Relaxed structures: Cr2Fe2C

A uniaxial stress strained Cr2Fe2C along [001]. Positive strain is tensile. The atoms and the rest of the lattice relaxed, so that the only stress is the imposed one.

Cr2Fe2C (P4/mmm), -2% uniaxial strain along [001], relaxed in PBE (GPAW) (doubtful):
{"group": "P4/mmm", "cell": {"a": 3.692, "c": 3.758}, "sites": [["C", "1d", 0.5, 0.5, 0.5], ["Cr", "1a", 0, 0, 0], ["Cr", "1c", 0.5, 0.5, 0], ["Fe", "2e", 0, 0.5, 0.5]]}

Cr2Fe2C (P4/mmm), -1% uniaxial strain along [001], relaxed in PBE (GPAW) (doubtful):
{"group": "P4/mmm", "cell": {"a": 3.686, "c": 3.797}, "sites": [["C", "1d", 0.5, 0.5, 0.5], ["Cr", "1a", 0, 0, 0], ["Cr", "1c", 0.5, 0.5, 0], ["Fe", "2e", 0, 0.5, 0.5]]}

Cr2Fe2C (P4/mmm), +1% uniaxial strain along [001], relaxed in PBE (GPAW) (doubtful):
{"group": "P4/mmm", "cell": {"a": 3.676, "c": 3.873}, "sites": [["C", "1d", 0.5, 0.5, 0.5], ["Cr", "1a", 0, 0, 0], ["Cr", "1c", 0.5, 0.5, 0], ["Fe", "2e", 0, 0.5, 0.5]]}

Cr2Fe2C (P4/mmm), +2% uniaxial strain along [001], relaxed in PBE (GPAW) (doubtful):
{"group": "P4/mmm", "cell": {"a": 3.671, "c": 3.912}, "sites": [["C", "1d", 0.5, 0.5, 0.5], ["Cr", "1a", 0, 0, 0], ["Cr", "1c", 0.5, 0.5, 0], ["Fe", "2e", 0, 0.5, 0.5]]}

Cr2Fe2C (P4/mmm), +2% uniaxial strain along [001], other dimensions held, relaxed in PBE (GPAW) (doubtful):
{"group": "P4/mmm", "cell": {"a": 3.681, "c": 3.912}, "sites": [["C", "1d", 0.5, 0.5, 0.5], ["Cr", "1a", 0, 0, 0], ["Cr", "1c", 0.5, 0.5, 0], ["Fe", "2e", 0, 0.5, 0.5]]}
